PbSnZnS3 (I4mm)

PbSnZnS3 was modelled from PbSnHgS3 (I4mm; itself made from PbS by substitution) by replacing Hg by Zn.

PBEsol: plane-wave DFT (VASP), gave the structure
PET-OMAD-S: machine-learned potential, relaxed for itself

Computing times, on virtual CPUs of a shared server
Method | k-points | One run
PBEsol (VASP) | 9×9×9 | 5.4 min on 1 CPU
PET-OMAD-S | n/a | under 1 s on 1 CPU
One run is the wall time to compute the 6-atom cell from scratch, at fixed geometry with those k-points, plus any analysis of its bands, orbitals and charges, which differs between methods.

A machine-learned potential finds that this structure, once disturbed, distorts and gains at least 79 meV per atom. The density of states is a broadened average over interpolated bands, and can be 20% or more from the value at the Fermi level itself. The orbitals' densities at the program's own Fermi level add up to more than the PBEsol density of states. Two such values in three are over 10% too low, and some by half. The formation energy's elemental references include the S8 molecule.

Tetragonal, I4mm (No. 107), with a = 4.032 Å, c = 16.670 Å
S 2a (0, 0, 0.1364), 2a (0, 0, 0.8590), 2a (0, 0, 0.4979)
Sn 2a (0, 0, 0.3455)
Zn 2a (0, 0, 0.9985)
Pb 2a (0, 0, 0.6627)

Formation energy (eV/atom): PBEsol gives −0.465, PET-OMAD-S gives −0.482
Volume per atom (Å³): PBEsol gives 22.59, PET-OMAD-S gives 22.40
Density of states at E_F (states/eV per atom): PBEsol gives 0.06

It has no band gap in PBEsol.

At 0 K, PET-OMAD-S finds it unstable, with imaginary vibration at the zone centre (down to 133i cm⁻¹).